Ti4V3C3N4 (R3m)

The starting structure is that of TiN (Fm-3m), with 3/7 of the N replaced by C and 3/7 of the Ti replaced by V in one ordered arrangement.

How was it computed?
We optimised the atoms and lattice with plane-wave r2SCAN in our DFT code, keeping the symmetry. We then ran N12 (VASP) on the result. For comparison we relaxed it with the machine-learned potential MACE-MPA-0.

Computing times, on virtual CPUs of a shared AMD EPYC server
Method | k-points | One run
r2SCAN (our DFT code) | 12×12×12 | 1.7 min on 4 CPUs
r2SCAN (VASP) | 12×12×12 | not given
N12 (VASP) | 12×12×12 | not given
r2SCAN (our DFT code, second run) | 12×12×12 | 3.3 min on 1 CPU
MACE-MPA-0 | n/a | under 1 s on 1 CPU
PBEsol+DMFT (w2dynamics) | 14×14×14 | not given
One run is the wall time to compute the 14-atom cell from scratch, at fixed geometry with those k-points, plus any analysis of its bands, orbitals and charges, which differs between methods. DMFT's k-points and times are for primitive cells, which can have fewer atoms, and one run covers its bands and all the iterations of its loop.

The formation energy's elemental references include diamond-cubic C. N12 is a nonseparable gradient functional of the Minnesota family, fitted to molecules and solids. The density of states is a broadened average over interpolated bands, and can be 20% or more from the value at the Fermi level itself. A review of the runs doubts the density of states from r2SCAN (our DFT code) and r2SCAN (our DFT code, second run), as a missing or small moment may come from starting with too little spin, or none.

Where are the atoms?
Trigonal, R3m (No. 160, hexagonal axes), with a = 2.979 Å, c = 51.011 Å
C 3a (0, 0, 0.3549), 3a (0, 0, 0.0717), 3a (0, 0, 0.2147)
N 3a (0, 0, 0.7869), 3a (0, 0, 0.4993), 3a (0, 0, 0.9301), 3a (0, 0, 0.6420)
Ti 3a (0, 0, 0.7132), 3a (0, 0, 0.4290), 3a (0, 0, 0.8569), 3a (0, 0, 0.5725)
V 3a (0, 0, 0.9993), 3a (0, 0, 0.1433), 3a (0, 0, 0.2864)

What is known of its stability?
At 0 K, MACE-MPA-0 finds no imaginary vibration in a supercell of 56 atoms.

What does the calculation predict?
Property | Method and value
Formation energy (eV/atom) | r2SCAN gives −1.255, MACE-MPA-0 gives −1.095
Bulk modulus (GPa) | MACE-MPA-0 gives 284
Density of states within 0.4 eV of E_F (states/eV per atom) | r2SCAN gives 0.49, N12 gives 0.54